Relaxed structures: HgZnTe2

In HgZnTe2, one Zn atom in 7 was replaced by Al, Ga or Au. All runs used one cell of 28 atoms, in which the atoms and the lattice relaxed.

HgZnTe2 (R3m), relaxed in r2SCAN+D4:
{"group": "R3m", "cell": {"a": 4.458, "c": 21.954}, "sites": [["Hg", "3a", 0, 0, 0.2522], ["Te", "3a", 0, 0, 0.3799], ["Te", "3a", 0, 0, 0.8689], ["Zn", "3a", 0, 0, 0.749]]}

Al substituting for Zn in HgZnTe2 (R3m), 1 in 7, relaxed in r2SCAN:
{"group": "R3", "cell": {"a": 11.901, "c": 22.204}, "sites": [["Al", "3a", 0, 0, 0.2499], ["Hg", "3a", 0, 0, 0.7472], ["Hg", "9b", 0.0487, 0.8128, 0.4164], ["Hg", "9b", 0.1413, 0.4237, 0.7477], ["Te", "3a", 0, 0, 0.1315], ["Te", "3a", 0, 0, 0.6198], ["Te", "9b", 0.0454, 0.8087, 0.7976], ["Te", "9b", 0.0474, 0.8109, 0.2869], ["Te", "9b", 0.1424, 0.4263, 0.1316], ["Te", "9b", 0.1452, 0.429, 0.6202], ["Zn", "9b", 0.05, 0.8134, 0.9164], ["Zn", "9b", 0.1405, 0.4304, 0.2503]]}

Al substituting for Zn in HgZnTe2 (R3m), 1 in 7, relaxed in PBEsol:
{"group": "R3", "cell": {"a": 11.804, "c": 21.946}, "sites": [["Al", "3a", 0, 0, 0.2501], ["Hg", "3a", 0, 0, 0.7476], ["Hg", "9b", 0.0484, 0.8124, 0.4162], ["Hg", "9b", 0.1413, 0.4238, 0.748], ["Te", "3a", 0, 0, 0.1305], ["Te", "3a", 0, 0, 0.6198], ["Te", "9b", 0.0453, 0.8086, 0.7974], ["Te", "9b", 0.0479, 0.8095, 0.2868], ["Te", "9b", 0.1424, 0.4267, 0.1313], ["Te", "9b", 0.1449, 0.429, 0.6202], ["Zn", "9b", 0.0495, 0.8131, 0.9167], ["Zn", "9b", 0.1408, 0.4306, 0.2506]]}

Al substituting for Zn in HgZnTe2 (R3m), 1 in 7, relaxed in r2SCAN+D4:
{"group": "R3", "cell": {"a": 11.821, "c": 22.143}, "sites": [["Al", "3a", 0, 0, 0.7503], ["Hg", "3a", 0, 0, 0.253], ["Hg", "9b", 0.0514, 0.2432, 0.9193], ["Hg", "9b", 0.1465, 0.7155, 0.2507], ["Te", "3a", 0, 0, 0.3801], ["Te", "3a", 0, 0, 0.8682], ["Te", "9b", 0.0495, 0.2377, 0.0465], ["Te", "9b", 0.0496, 0.2406, 0.5347], ["Te", "9b", 0.1418, 0.7117, 0.8686], ["Te", "9b", 0.144, 0.7142, 0.3798], ["Zn", "9b", 0.0437, 0.2363, 0.4163], ["Zn", "9b", 0.1466, 0.7166, 0.7502]]}

Ga substituting for Zn in HgZnTe2 (R3m), 1 in 7, relaxed in r2SCAN:
{"group": "R3", "cell": {"a": 11.928, "c": 22.062}, "sites": [["Ga", "3a", 0, 0, 0.7464], ["Hg", "3a", 0, 0, 0.2519], ["Hg", "9b", 0.048, 0.2393, 0.9191], ["Hg", "9b", 0.1426, 0.7161, 0.2509], ["Te", "3a", 0, 0, 0.3799], ["Te", "3a", 0, 0, 0.8701], ["Te", "9b", 0.0445, 0.237, 0.0472], ["Te", "9b", 0.0486, 0.2382, 0.5364], ["Te", "9b", 0.1343, 0.7173, 0.3791], ["Te", "9b", 0.1442, 0.7153, 0.8689], ["Zn", "9b", 0.0443, 0.2346, 0.4165], ["Zn", "9b", 0.143, 0.7103, 0.7491]]}

Ga substituting for Zn in HgZnTe2 (R3m), 1 in 7, relaxed in PBEsol:
{"group": "R3", "cell": {"a": 11.833, "c": 21.84}, "sites": [["Ga", "3a", 0, 0, 0.747], ["Hg", "3a", 0, 0, 0.2517], ["Hg", "9b", 0.0483, 0.24, 0.9187], ["Hg", "9b", 0.1429, 0.7159, 0.2509], ["Te", "3a", 0, 0, 0.3799], ["Te", "3a", 0, 0, 0.8709], ["Te", "9b", 0.045, 0.2371, 0.047], ["Te", "9b", 0.0486, 0.2382, 0.5365], ["Te", "9b", 0.1352, 0.7171, 0.3794], ["Te", "9b", 0.1438, 0.7147, 0.8691], ["Zn", "9b", 0.0439, 0.2346, 0.4162], ["Zn", "9b", 0.1435, 0.711, 0.749]]}

Ga substituting for Zn in HgZnTe2 (R3m), 1 in 7, relaxed in r2SCAN+D4:
{"group": "R3", "cell": {"a": 11.873, "c": 21.973}, "sites": [["Ga", "3a", 0, 0, 0.7462], ["Hg", "3a", 0, 0, 0.2521], ["Hg", "9b", 0.0482, 0.2393, 0.9192], ["Hg", "9b", 0.1428, 0.7162, 0.251], ["Te", "3a", 0, 0, 0.38], ["Te", "3a", 0, 0, 0.8699], ["Te", "9b", 0.0444, 0.237, 0.0472], ["Te", "9b", 0.0487, 0.2383, 0.5364], ["Te", "9b", 0.1344, 0.7174, 0.3792], ["Te", "9b", 0.1441, 0.7152, 0.8688], ["Zn", "9b", 0.0441, 0.2346, 0.4164], ["Zn", "9b", 0.143, 0.7103, 0.749]]}

Au substituting for Zn in HgZnTe2 (R3m), 1 in 7, relaxed in r2SCAN:
{"group": "R3", "cell": {"a": 11.811, "c": 22.174}, "sites": [["Au", "3a", 0, 0, 0.7466], ["Hg", "3a", 0, 0, 0.252], ["Hg", "9b", 0.0437, 0.2339, 0.9207], ["Hg", "9b", 0.1393, 0.7152, 0.253], ["Te", "3a", 0, 0, 0.3791], ["Te", "3a", 0, 0, 0.8694], ["Te", "9b", 0.0452, 0.2385, 0.0473], ["Te", "9b", 0.0475, 0.2367, 0.5357], ["Te", "9b", 0.1388, 0.7154, 0.3787], ["Te", "9b", 0.1454, 0.7186, 0.868], ["Zn", "9b", 0.0496, 0.2379, 0.4159], ["Zn", "9b", 0.1402, 0.7113, 0.7483]]}

Au substituting for Zn in HgZnTe2 (R3m), 1 in 7, relaxed in PBEsol:
{"group": "R3", "cell": {"a": 11.711, "c": 21.969}, "sites": [["Au", "3a", 0, 0, 0.2529], ["Hg", "3a", 0, 0, 0.748], ["Hg", "9b", 0.0486, 0.8061, 0.4139], ["Hg", "9b", 0.1429, 0.4322, 0.746], ["Te", "3a", 0, 0, 0.1303], ["Te", "3a", 0, 0, 0.6209], ["Te", "9b", 0.0485, 0.8064, 0.2879], ["Te", "9b", 0.052, 0.8122, 0.7986], ["Te", "9b", 0.1399, 0.4281, 0.6192], ["Te", "9b", 0.1441, 0.4298, 0.1308], ["Zn", "9b", 0.0446, 0.8067, 0.9186], ["Zn", "9b", 0.1451, 0.4286, 0.2509]]}

Au substituting for Zn in HgZnTe2 (R3m), 1 in 7, relaxed in r2SCAN+D4:
{"group": "R3", "cell": {"a": 11.755, "c": 22.09}, "sites": [["Au", "3a", 0, 0, 0.2538], ["Hg", "3a", 0, 0, 0.7478], ["Hg", "9b", 0.0486, 0.8058, 0.4136], ["Hg", "9b", 0.1431, 0.4329, 0.7458], ["Te", "3a", 0, 0, 0.1307], ["Te", "3a", 0, 0, 0.6208], ["Te", "9b", 0.0488, 0.8053, 0.2879], ["Te", "9b", 0.0522, 0.8123, 0.7988], ["Te", "9b", 0.1399, 0.4282, 0.6192], ["Te", "9b", 0.1442, 0.43, 0.131], ["Zn", "9b", 0.0445, 0.8069, 0.9184], ["Zn", "9b", 0.145, 0.4288, 0.2508]]}
